Computed properties of Sn4PbTe5 (I4)

Sn4PbTe5 was derived from Sn4GeTe5 (I4) by replacing Ge by Pb.

How was it computed?
Our DFT code relaxed the cell in PBEsol, with our DFT code's soft PAW datasets, plane waves to 420 eV, Gaussian smearing of 0.1 eV. A copy was also relaxed with the hybrid HSE06 (our DFT code) and the machine-learned potential PET-OMat-S.

Computing times, on virtual CPUs of a shared AMD EPYC server
Method | k-points | One run
PBEsol (our DFT code) | 6×6×6 | 80 s on 1 CPU
r2SCAN (our DFT code) | 6×6×6 | 86 s on 1 CPU
MVS (VASP) | 6×6×6 | not given
HSE06 (our DFT code) | 6×6×6 | 62 s on 12 CPUs
HISS (our DFT code) | 6×6×6 | 71 s on 12 CPUs
PET-OMat-S | n/a | under 1 s on 1 CPU
One run is the wall time to compute the 10-atom cell from scratch, at fixed geometry with those k-points, plus any analysis of its bands, orbitals and charges, which differs between methods.

The relaxed crystal lies within 0.1 Å of the higher symmetry I4/m. In a test of crystals so near a higher symmetry, about one in twenty had stopped over 1 meV per atom short of its minimum. Spin-orbit coupling is left out of the properties listed below, though the crystal holds Pb and Te. A review of the runs doubts the band gap from PBEsol (our DFT code) and LDA (VASP), as the cell may not be fully relaxed. A review of the runs doubts the band gap from r2SCAN (our DFT code), HSE06 (our DFT code) and HISS (our DFT code), as the cell's symmetry or starting geometry may have kept it from a lower structure.

What does the calculation predict?
Property | PBEsol | HSE06 | PET-OMat-S
Band gap (eV) | 0.04 | 0.39 | n/a
Formation energy (eV/atom) | −0.307 | −0.309 | −0.319
Volume per atom (Å³) | 31.54 | 32.64 | 33.61
Bulk modulus (GPa) | 46 | n/a | n/a
Harmonic-mean electron mass (m_e) | n/a | 0.129 | n/a
Harmonic-mean hole mass (m_e) | n/a | 0.05 | n/a

The PBEsol gap is so narrow that the bands may be crossed or inverted.

What has been measured?
A sample of this composition has been made, with a cell that fits Fm-3m (Mazur et al., 2019).

What is known of its stability?
The polar vibrations of monochalcogenides of Ge, Sn or Pb are sensitive to the pseudopotential, the basis and, with a narrow gap or none, the k-mesh. Under one functional, two programs can differ on them by tens of cm⁻¹, and even on whether the cell is stable, so a difference between methods needn't come from the functional. At 0 K, PBEsol finds no imaginary vibration at the zone centre, though local-orbital LDA in the program CP2K finds a vibration that is very soft or unstable.

Where are the atoms?
The crystal is tetragonal (I4). Its primitive cell in POSCAR format:
Sn4PbTe5
1.0
-4.9967 -3.1584 4.9967
4.9967 -3.1584 -4.9967
4.9967 3.1584 4.9967
Pb Sn Te
1 4 5
Direct
0.4908 0.4908 0
0.0937 0.2914 0.4015
0.6922 0.0937 0.8023
0.8899 0.6922 0.5985
0.2914 0.8899 0.1977
0.9892 0.9892 0
0.5891 0.7932 0.4055
0.1836 0.5891 0.7958
0.3877 0.1836 0.5945
0.7932 0.3877 0.2042

Sn has 6 Te at 3.13 to 3.18 Å.